TaNb2Sb3 (I41md)

This crystal was built from TaNb2P3 (I41md; itself made from NbP by substitution) by replacing P by Sb.

Our DFT code relaxed the cell in r2SCAN, with our DFT code's soft PAW datasets, plane waves to 500 eV, Gaussian smearing of 0.02 eV. A copy was also relaxed with PBEsol (our DFT code), the machine-learned potential MACE-MPA-0 and mBEEF (VASP).

Computing times, on virtual CPUs of a shared AMD EPYC server
Method | k-points | One run
r2SCAN (our DFT code) | 7×7×7 | 3.1 min on 1 CPU
r2SCAN (VASP) | 7×7×7 | not given
PBEsol (our DFT code) | 7×7×7 | 2.1 min on 1 CPU
mBEEF (VASP) | 7×7×7 | not given
revTPSS (VASP) | 7×7×7 | not given
HSE06 (our DFT code) | 4×4×4 | 78 s on 4 CPUs
HISS (our DFT code) | 4×4×4 | 89 s on 4 CPUs
MACE-MPA-0 | n/a | under 1 s on 1 CPU
One run is the wall time to compute the 12-atom cell from scratch, at fixed geometry with those k-points, plus any analysis of its bands, orbitals and charges, which differs between methods. Semilocal runs correct the energies, forces and stresses of HSE06 (our DFT code) and HISS (our DFT code) for a coarse k-mesh, and a single run's time leaves them out.

mBEEF is a meta-GGA that was fitted to molecules, solids and adsorption together.

data_TaNb2Sb3
_symmetry_space_group_name_H-M 'I41md'
_symmetry_Int_Tables_number 109
_cell_length_a 3.724
_cell_length_b 3.724
_cell_length_c 36.722
_cell_angle_alpha 90
_cell_angle_beta 90
_cell_angle_gamma 90
loop_
_atom_site_label
_atom_site_fract_x
_atom_site_fract_y
_atom_site_fract_z
Sb1 0 0 0.0271
Sb2 0 0 0.3604
Sb3 0 0 0.6938
Nb1 0 0 0.167
Nb2 0 0 0.5006
Ta1 0 0 0.8337

Ta has 6 Sb at 2.79 to 2.81 Å; Nb has 6 Sb at 2.79 to 2.81 Å.

Property | Method and value
Formation energy (eV/atom) | r2SCAN gives −0.150, PBEsol gives −0.151, MACE-MPA-0 gives −0.055, mBEEF gives −0.164
Volume per atom (Å³) | r2SCAN gives 21.22, PBEsol gives 20.68, MACE-MPA-0 gives 21.52, mBEEF gives 20.43
Bulk modulus (GPa) | PBEsol gives 142, MACE-MPA-0 gives 149
Shear modulus (GPa) | PBEsol gives 66, MACE-MPA-0 gives 69
Debye temperature from elasticity (K) | PBEsol gives 314, MACE-MPA-0 gives 323
Highest TO phonon at Γ (cm⁻¹) | r2SCAN gives 233, PBEsol gives 244, MACE-MPA-0 gives 210

It has no band gap in r2SCAN.

At 0 K, r2SCAN finds no imaginary vibration at the zone centre.